Relaxed structures: MnNiAsBr

Hydrostatic pressure was applied to MnNiAsBr. The atoms and the lattice relaxed at each pressure.

MnNiAsBr (P3m1), at 4 GPa, spin-polarized, relaxed in PBEsol (VASP):
{"group": "P3m1", "cell": {"a": 3.492, "c": 6.044}, "sites": [["As", "1c", "2/3", "1/3", 0.7613], ["Br", "1b", "1/3", "2/3", 0.2499], ["Mn", "1a", 0, 0, 0.5342], ["Ni", "1a", 0, 0, 0.9547]]}

MnNiAsBr (P3m1), at 8 GPa, spin-polarized, relaxed in PBEsol (VASP):
{"group": "P3m1", "cell": {"a": 3.431, "c": 5.977}, "sites": [["As", "1c", "2/3", "1/3", 0.76], ["Br", "1b", "1/3", "2/3", 0.2488], ["Mn", "1a", 0, 0, 0.5313], ["Ni", "1a", 0, 0, 0.9599]]}

MnNiAsBr (P3m1), at 12 GPa, spin-polarized, relaxed in PBEsol (VASP):
{"group": "P3m1", "cell": {"a": 3.384, "c": 5.931}, "sites": [["As", "1c", "2/3", "1/3", 0.7591], ["Br", "1b", "1/3", "2/3", 0.2483], ["Mn", "1a", 0, 0, 0.5291], ["Ni", "1a", 0, 0, 0.9635]]}

MnNiAsBr (P3m1), at 16 GPa, spin-polarized, relaxed in PBEsol (VASP):
{"group": "P3m1", "cell": {"a": 3.342, "c": 5.889}, "sites": [["As", "1c", "2/3", "1/3", 0.7578], ["Br", "1b", "1/3", "2/3", 0.2482], ["Mn", "1a", 0, 0, 0.5271], ["Ni", "1a", 0, 0, 0.9668]]}
